Computed properties of Mg4CdCuO6 (P2/m)

This crystal was derived from Mg4CdZnO6 (P2/m; itself made from Mg2ZnO3 by substitution) by replacing Zn by Cu.

How was it computed?
Quantum ESPRESSO relaxed the cell in LDA, with GBRV 1.5 ultrasoft LDA pseudopotentials, cutoffs of 45 Ry for the orbitals and 360 Ry for the density, and Gaussian smearing of 0.02 eV. That geometry also served for mBJ (VASP). A copy was also relaxed with the machine-learned potential PET-OMat-S.

Computing times, on virtual CPUs of a shared server
Method | k-points | One run
LDA (Quantum ESPRESSO) | 5×8×3 | 2.8 min on 4 CPUs
mBJ (VASP) | 5×8×3 | not given
PET-OMat-S | n/a | under 1 s on 1 CPU
One run is the wall time to compute the 12-atom cell from scratch, at fixed geometry with those k-points, plus any analysis of its bands, orbitals and charges, which differs between methods.

The spins were started parallel, and another order may lie lower.

Where are the atoms?
The crystal is monoclinic (P2/m). Its primitive cell in extended XYZ format, in Å:
12
Lattice="5.2561 0 0.2209 0 2.9596 0 0.3127 0 7.5335" pbc="T T T"
O 2.009 0 1.616
O 0.873 1.48 6.274
O 0.156 0 3.767
O 4.696 1.48 1.48
O 3.56 0 6.139
O 2.784 1.48 3.877
Mg 1.88 0 5.033
Mg 1.075 1.48 2.603
Mg 4.494 1.48 5.152
Mg 3.688 0 2.722
Cu 0 0 0
Cd 2.628 1.48 0.11

What does the calculation predict?
Property | Method and value
Band gap (eV) | LDA gives 0.10, mBJ gives 2.64
Formation energy (eV/atom) | LDA gives −2.299
Spin moment per atom (μB) | LDA gives 0.08, mBJ gives 0.08
Volume per atom (Å³) | LDA gives 9.75, PET-OMat-S gives 10.45
Bulk modulus (GPa) | PET-OMat-S gives 135

The LDA gap is so narrow that the bands may be crossed or inverted.

What is known of its stability?
At 0 K, PET-OMat-S finds no imaginary vibration in a supercell of 48 atoms.